Relaxed structures: BaWO4

The crystal structure of BaWO4 was changed from I41/a to P21/m, C2/c or I41/amd. The composition was held, and the atoms and the lattice relaxed within each structure's symmetry.

BaWO4 (I41/a), started as I41/a, relaxed in LDA (Quantum ESPRESSO):
{"group": "I4_1/a", "origin": 2, "cell": {"a": 5.564, "c": 12.306}, "sites": [["Ba", "4b", 0, 0.25, 0.625], ["O", "16f", 0.1362, 0.4785, 0.2063], ["W", "4a", 0, 0.25, 0.125]]}

BaWO4 (P21/m), relaxed in LDA (Quantum ESPRESSO):
{"group": "P2_1/m", "cell": {"a": 4.04, "b": 5.778, "c": 7.357, "beta": 105.44}, "sites": [["Ba", "2e", 0.3343, 0.25, 0.7071], ["O", "2a", 0, 0, 0], ["O", "2e", 0.4081, 0.75, 0.8323], ["O", "4f", 0.1911, 0.0257, 0.3667], ["W", "2e", 0.1506, 0.25, 0.1897]]}

BaWO4 (I41/amd), relaxed in r2SCAN (VASP):
{"group": "I4_1/amd", "origin": 2, "cell": {"a": 8.032, "c": 7.192}, "sites": [["Ba", "4b", 0, 0.25, 0.375], ["O", "16h", 0, 0.074, 0.7223], ["W", "4a", 0, 0.25, 0.875]]}

BaWO4 (I41/amd), relaxed in LDA (Quantum ESPRESSO):
{"group": "I4_1/amd", "origin": 2, "cell": {"a": 7.915, "c": 7.049}, "sites": [["Ba", "4b", 0, 0.25, 0.375], ["O", "16h", 0, 0.0727, 0.7194], ["W", "4a", 0, 0.25, 0.875]]}
